Relaxed structures: Fe6AlGe

In Fe6AlGe, one Fe atom in 18 (site 1 of 2) was replaced by Mn, Co or Ru. All runs used one cell of 24 atoms, in which the atoms and the lattice relaxed.

Fe6AlGe (P-6m2), spin-polarized, relaxed in r2SCAN:
{"group": "P-6m2", "cell": {"a": 5.174, "c": 4.227}, "sites": [["Al", "1a", 0, 0, 0], ["Fe", "3j", 0.0129, 0.5064, 0], ["Fe", "3k", 0.1734, 0.3469, 0.5], ["Ge", "1f", "2/3", "1/3", 0.5]]}

Fe6AlGe (P-6m2), spin-polarized, relaxed in PBEsol:
{"group": "P-6m2", "cell": {"a": 5.079, "c": 4.126}, "sites": [["Al", "1a", 0, 0, 0], ["Fe", "3j", 0.5057, 0.0114, 0], ["Fe", "3k", 0.3447, 0.1723, 0.5], ["Ge", "1d", "1/3", "2/3", 0.5]]}

Mn substituting for Fe (site 1 of 2) in Fe6AlGe (P-6m2), 1 in 18, spin-polarized, relaxed in r2SCAN:
24
Lattice="2.5497 4.4163 -4.211 2.6618 -4.5128 -4.245 -5.2391 0.0488 -4.245" pbc="T T T"
Al -0.025 -0.05 -12.685
Fe -1.305 0.7 -10.584
Mn -1.384 -2.198 -8.479
Al -0.015 -0.033 -8.483
Fe 2.573 -0.008 -8.464
Fe -1.414 2.209 -8.459
Fe 1.243 2.186 -8.458
Fe 1.24 -2.305 -8.449
Fe -1.146 -3.707 -6.36
Ge -2.606 -1.489 -6.362
Ge 2.63 -1.544 -6.35
Fe -1.315 0.707 -6.37
Fe 1.373 0.726 -6.382
Fe -3.87 0.771 -6.368
Fe -2.62 2.863 -6.352
Fe 0.041 -1.578 -6.345
Fe 2.589 2.833 -6.297
Ge -0.034 2.943 -6.339
Fe -2.642 0.096 -4.264
Fe 1.172 -2.293 -4.221
Al -0.028 -0.005 -4.234
Fe 2.554 0.1 -4.247
Fe 1.259 2.215 -4.22
Fe -1.288 0.753 -2.098

Mn substituting for Fe (site 1 of 2) in Fe6AlGe (P-6m2), 1 in 18, spin-polarized, relaxed in PBEsol:
24
Lattice="2.5406 4.4005 -4.1186 2.5371 -4.3986 -4.1188 -5.0779 -0.0021 -4.1188" pbc="T T T"
Mn -1.208 -2.236 -8.238
Fe 1.232 -2.22 -8.237
Al 0.002 0.001 -8.237
Fe 2.536 0.052 -8.238
Fe -1.315 2.175 -8.237
Fe 1.315 2.173 -8.237
Fe -1.226 -3.643 -6.176
Fe 1.223 -3.636 -6.179
Ge -2.538 -1.469 -6.182
Fe -0.001 -1.517 -6.175
Ge 2.54 -1.466 -6.174
Fe -3.765 0.757 -6.181
Fe -1.318 0.757 -6.178
Fe 1.312 0.762 -6.178
Fe 3.767 0.759 -6.178
Fe -2.536 2.881 -6.18
Ge -0.002 2.935 -6.178
Fe 2.536 2.884 -6.178
Fe 1.219 -2.22 -4.119
Fe -2.54 0.041 -4.119
Al -0.003 0.002 -4.119
Fe 2.532 0.055 -4.118
Fe 1.316 2.175 -4.119
Al 2.54 4.398 -4.119

Co substituting for Fe (site 1 of 2) in Fe6AlGe (P-6m2), 1 in 18, spin-polarized, relaxed in r2SCAN:
24
Lattice="2.5823 4.4728 -4.2224 2.5907 -4.475 -4.2197 -5.1708 0.0061 -4.2197" pbc="T T T"
Fe 1.228 -2.269 -8.446
Co -1.28 -2.239 -8.44
Al -0.008 0.005 -8.443
Fe -2.579 0.052 -8.438
Fe 2.585 0.059 -8.446
Fe -1.346 2.214 -8.437
Fe -1.243 -3.698 -6.339
Fe 1.26 -3.712 -6.339
Fe 0.004 -1.567 -6.346
Ge -2.581 -1.487 -6.334
Ge 2.59 -1.494 -6.327
Fe -3.81 0.788 -6.315
Fe -1.324 0.773 -6.322
Fe 1.345 0.763 -6.333
Fe 3.822 0.777 -6.332
Fe -2.588 2.934 -6.322
Fe 2.596 2.929 -6.33
Ge 0.002 2.982 -6.332
Al 2.584 -4.468 -4.218
Fe -1.239 -2.264 -4.224
Fe 1.257 -2.265 -4.223
Al 0.008 -0.003 -4.221
Fe -2.591 0.08 -4.215
Fe 1.343 2.207 -4.218

Co substituting for Fe (site 1 of 2) in Fe6AlGe (P-6m2), 1 in 18, spin-polarized, relaxed in PBEsol:
24
Lattice="2.525 4.3735 -4.1263 2.5556 -4.3916 -4.1268 -5.081 0.0174 -4.1268" pbc="T T T"
Al -2.516 -4.353 -8.252
Co -1.287 -2.174 -8.254
Al -0.014 -0.02 -8.255
Fe 2.54 0.04 -8.254
Fe -1.321 2.171 -8.252
Fe -1.212 -3.631 -6.191
Fe 1.249 -3.642 -6.188
Ge -2.524 -1.459 -6.195
Fe 0.015 -1.522 -6.195
Ge 2.557 -1.477 -6.185
Fe 1.312 0.74 -6.194
Fe 3.771 0.738 -6.19
Fe -3.756 0.765 -6.185
Fe -1.303 0.757 -6.192
Fe -2.543 2.882 -6.19
Ge -0.002 2.917 -6.19
Fe 2.54 2.867 -6.185
Fe -1.228 -2.206 -4.124
Fe 1.22 -2.223 -4.13
Al -0.002 0.001 -4.127
Fe -2.535 0.065 -4.129
Fe 2.535 0.054 -4.124
Fe -1.323 2.162 -4.125
Fe 1.296 2.166 -4.129

Ru substituting for Fe (site 1 of 2) in Fe6AlGe (P-6m2), 1 in 18, spin-polarized, relaxed in r2SCAN:
24
Lattice="2.5758 4.4614 -4.2381 2.6266 -4.4944 -4.242 -5.2055 0.0275 -4.242" pbc="T T T"
Al -2.58 -4.441 -8.476
Ru -1.353 -2.199 -8.483
Al -0.026 -0.016 -8.49
Fe 2.584 0.003 -8.469
Fe -1.343 2.246 -8.492
Fe 1.309 2.199 -8.482
Fe 1.291 -3.729 -6.366
Fe 0.043 -1.558 -6.351
Ge -2.587 -1.484 -6.366
Ge 2.616 -1.516 -6.357
Fe 3.851 0.748 -6.36
Fe -3.837 0.766 -6.372
Fe -1.332 0.77 -6.358
Fe 1.357 0.756 -6.388
Fe -2.589 2.906 -6.396
Ge 0 2.972 -6.36
Fe -1.187 -3.709 -6.327
Fe 2.598 2.905 -6.331
Fe 2.575 0.127 -4.251
Fe 1.175 -2.298 -4.23
Al 0.002 -0.004 -4.241
Fe -2.581 0.064 -4.241
Fe -1.348 2.2 -4.241
Fe 1.324 2.225 -4.237

Ru substituting for Fe (site 1 of 2) in Fe6AlGe (P-6m2), 1 in 18, spin-polarized, relaxed in PBEsol:
24
Lattice="2.5326 4.3866 -4.143 2.5806 -4.4151 -4.1438 -5.1139 0.0273 -4.1438" pbc="T T T"
Ru -1.3 -2.175 -8.287
Al -0.002 0 -8.285
Fe 2.553 0.036 -8.291
Fe -1.337 2.184 -8.283
Fe 1.294 2.175 -8.279
Fe -1.197 -3.66 -6.19
Fe 1.27 -3.656 -6.216
Ge -2.554 -1.456 -6.186
Fe 0.035 -1.526 -6.194
Ge 2.564 -1.476 -6.245
Fe 1.32 0.745 -6.223
Fe 3.798 0.731 -6.215
Fe -3.776 0.759 -6.237
Fe -1.313 0.755 -6.215
Fe -2.543 2.893 -6.241
Ge -0.001 2.925 -6.215
Fe 2.547 2.87 -6.207
Fe 1.296 2.178 -4.151
Fe 1.183 -2.241 -4.138
Fe -2.534 0.038 -4.138
Al -0.008 0.004 -4.144
Fe 2.532 0.095 -4.149
Fe -1.3 2.175 -4.149
Al -0.002 0.001 -0.002
